Relaxed structures: GaAl2PAs2

Biaxial strain was applied to GaAl2PAs2 in the (0001) plane. Positive strain is tensile. Indices refer to the conventional cell of the ordered crystal (P3m1). The atoms and the rest of the lattice relaxed, so that the only stress is the imposed one.

GaAl2PAs2 (P3m1), relaxed in WC (GPAW):
{"group": "P3m1", "cell": {"a": 3.969, "c": 9.729}, "sites": [["Al", "1b", "1/3", "2/3", 0.6734], ["Al", "1c", "2/3", "1/3", 0.3337], ["As", "1b", "1/3", "2/3", 0.4203], ["As", "1c", "2/3", "1/3", 0.0812], ["Ga", "1a", 0, 0, 0.9932], ["P", "1a", 0, 0, 0.7482]]}

GaAl2PAs2 (P3m1), -1% biaxial strain in the (0001) plane, relaxed in PBEsol (VASP):
{"group": "P3m1", "cell": {"a": 3.922, "c": 9.757}, "sites": [["Al", "1b", "1/3", "2/3", 0.6732], ["Al", "1c", "2/3", "1/3", 0.3323], ["As", "1b", "1/3", "2/3", 0.4212], ["As", "1c", "2/3", "1/3", 0.0808], ["Ga", "1a", 0, 0, 0.9922], ["P", "1a", 0, 0, 0.7503]]}

GaAl2PAs2 (P3m1), -1% biaxial strain in the (0001) plane, relaxed in WC (GPAW):
{"group": "P3m1", "cell": {"a": 3.929, "c": 9.782}, "sites": [["Al", "1b", "1/3", "2/3", 0.6727], ["Al", "1c", "2/3", "1/3", 0.3328], ["As", "1b", "1/3", "2/3", 0.4211], ["As", "1c", "2/3", "1/3", 0.0819], ["Ga", "1a", 0, 0, 0.9924], ["P", "1a", 0, 0, 0.749]]}

GaAl2PAs2 (P3m1), +1% biaxial strain in the (0001) plane, relaxed in PBEsol (VASP):
{"group": "P3m1", "cell": {"a": 4.001, "c": 9.657}, "sites": [["Al", "1b", "1/3", "2/3", 0.6745], ["Al", "1c", "2/3", "1/3", 0.334], ["As", "1b", "1/3", "2/3", 0.4194], ["As", "1c", "2/3", "1/3", 0.0796], ["Ga", "1a", 0, 0, 0.9938], ["P", "1a", 0, 0, 0.7488]]}

GaAl2PAs2 (P3m1), +1% biaxial strain in the (0001) plane, relaxed in WC (GPAW):
{"group": "P3m1", "cell": {"a": 4.008, "c": 9.678}, "sites": [["Al", "1b", "1/3", "2/3", 0.674], ["Al", "1c", "2/3", "1/3", 0.3345], ["As", "1b", "1/3", "2/3", 0.4194], ["As", "1c", "2/3", "1/3", 0.0806], ["Ga", "1a", 0, 0, 0.994], ["P", "1a", 0, 0, 0.7475]]}

GaAl2PAs2 (P3m1), +2% biaxial strain in the (0001) plane, relaxed in PBEsol (VASP):
{"group": "P3m1", "cell": {"a": 4.041, "c": 9.61}, "sites": [["Al", "1b", "1/3", "2/3", 0.675], ["Al", "1c", "2/3", "1/3", 0.3348], ["As", "1b", "1/3", "2/3", 0.4186], ["As", "1c", "2/3", "1/3", 0.0791], ["Ga", "1a", 0, 0, 0.9945], ["P", "1a", 0, 0, 0.7481]]}

GaAl2PAs2 (P3m1), +2% biaxial strain in the (0001) plane, relaxed in WC (GPAW):
{"group": "P3m1", "cell": {"a": 4.048, "c": 9.629}, "sites": [["Al", "1b", "1/3", "2/3", 0.6746], ["Al", "1c", "2/3", "1/3", 0.3353], ["As", "1b", "1/3", "2/3", 0.4185], ["As", "1c", "2/3", "1/3", 0.08], ["Ga", "1a", 0, 0, 0.9948], ["P", "1a", 0, 0, 0.7468]]}

GaAl2PAs2 (P3m1), +2% biaxial strain in the (0001) plane, other dimensions held, relaxed in PBEsol (VASP):
{"group": "P3m1", "cell": {"a": 4.041, "c": 9.706}, "sites": [["Al", "1b", "1/3", "2/3", 0.6745], ["Al", "1c", "2/3", "1/3", 0.3342], ["As", "1b", "1/3", "2/3", 0.4191], ["As", "1c", "2/3", "1/3", 0.0794], ["Ga", "1a", 0, 0, 0.994], ["P", "1a", 0, 0, 0.7487]]}

GaAl2PAs2 (P3m1), +2% biaxial strain in the (0001) plane, other dimensions held, relaxed in WC (GPAW):
{"group": "P3m1", "cell": {"a": 4.048, "c": 9.732}, "sites": [["Al", "1b", "1/3", "2/3", 0.6741], ["Al", "1c", "2/3", "1/3", 0.3346], ["As", "1b", "1/3", "2/3", 0.4191], ["As", "1c", "2/3", "1/3", 0.0804], ["Ga", "1a", 0, 0, 0.9942], ["P", "1a", 0, 0, 0.7476]]}
